RhIrCu4 (P4/mmm)

This crystal was derived from RhPtCu4 (P4/mmm) by replacing Pt by Ir.

We optimised the atoms and lattice with plane-wave r2SCAN, keeping the symmetry. For comparison we relaxed it with the hybrid HSE06.

Computing times, on virtual CPUs of a shared Intel Xeon server
Method | k-points | One run
r2SCAN | 14×14×4 | 1.8 min on 1 CPU
r2SCAN+SOC | 14×14×4 | 2.8 min on 2 CPUs
HISS | 11×11×3 | 59 s on 4 CPUs
HSE06 | 11×11×3 | 2.5 min on 4 CPUs
PBEsol+DMFT (w2dynamics) | 18×18×4 | not given
One run is the wall time to compute the 6-atom cell from scratch, at fixed geometry with those k-points, plus any analysis of its bands, orbitals and charges, which differs between methods. DMFT's k-points and times are for primitive cells, which can have fewer atoms, and one run covers its bands and all the iterations of its loop.

The plasma energy is the unscreened one, from the bands' slopes on the Fermi surface, which was sampled on a fine grid of its own, and not on the k-mesh. It is not the plasmon's energy, which is shifted by transitions between bands. Among metals that have been measured, Drude fits to optical data mostly come within 10% of such values for simple and noble metals. They are up to about 40% lower for transition metals and their compounds, and lower still for strongly correlated ones. The mean over directions is a root mean square, and can be far from the value in any one direction: here the values in the basal plane and along c differ by a factor of up to 1.9. Spin-orbit coupling can matter with Ir: in tests on metals with 5d elements, it lowered the plasma energy by 5% typically and 17% at most. The product ρλ of resistivity and mean free path follows from the Fermi surface alone, which was sampled on a fine grid of its own, and not on the k-mesh. It assumes one mean free path λ for all electrons, and gives neither ρ nor λ by itself. The smaller it is, the less resistivity a thin film's or wire's surfaces add. As a guide to real films it is rough: among metals that have been measured, fits to resistivity against thickness match it for some, and are larger for most, at times tenfold. The mean over directions is a harmonic one, and can be far from the value in any one direction: here the values in the basal plane and along c differ by a factor of up to 2.7. Spin-orbit coupling can matter with Ir: in tests on W and Pt, it raised ρλ by 10 to 25%. The resistivity is only the part that phonons cause in a perfect, ordered crystal, by the Boltzmann equation with harmonic phonons and no thermal expansion. In tests, half of 74 compounds measured 1.1 to 2 times r2SCAN's value, or 1.2 to 2.1 times PBEsol's, in part from their defects. A quarter measured more, carbides often several times as much, and a few about a third less than was computed. Spin-orbit coupling is left out, and can matter with Ir: in tests with Ta, W, Re, Ir and Pt, leaving it out put the resistivity 4 to 36% low. The mean over directions is the inverse of the mean conductivity, and is near a polycrystal's value. HSE06 tends to make a metal's bands too wide and its moments too large, so a GGA is often nearer to measurement.

The crystal is tetragonal (P4/mmm). Its primitive cell in POSCAR format:
RhIrCu4
1.0
2.6419 0 0
0 2.6419 0
0 0 10.6891
Cu Rh Ir
4 1 1
Direct
0 0 0.3274
0 0 0.6726
0.5 0.5 0.17
0.5 0.5 0.83
0 0 0
0.5 0.5 0.5

Method | Volume per atom (Å³) | Resistivity from phonons at 300 K (mean over directions), in μΩ cm | Drude plasma energy (mean over directions), in eV | Resistivity times mean free path, ρλ (mean over directions), in 10⁻¹⁶ Ω m²
r2SCAN | 12.43 | 13.6 | 5.95 | 7.62
HSE06 | 12.67 | n/a | n/a | n/a

It has no band gap in r2SCAN, and the states at the Fermi level are mainly Rh d and Ir d. It has none in HISS or HSE06 either. Dynamical mean-field theory (PBEsol+DMFT in w2dynamics; U = 4.5 eV and J = 0.67 eV on Rh d) describes the paramagnet at 600 K. Such results depend on U and J. The paramagnet is a Fermi liquid. It has a mass enhancement of 1.1 and no large unscreened d moment.

At 0 K, r2SCAN finds no imaginary vibration in a supercell of 300 atoms.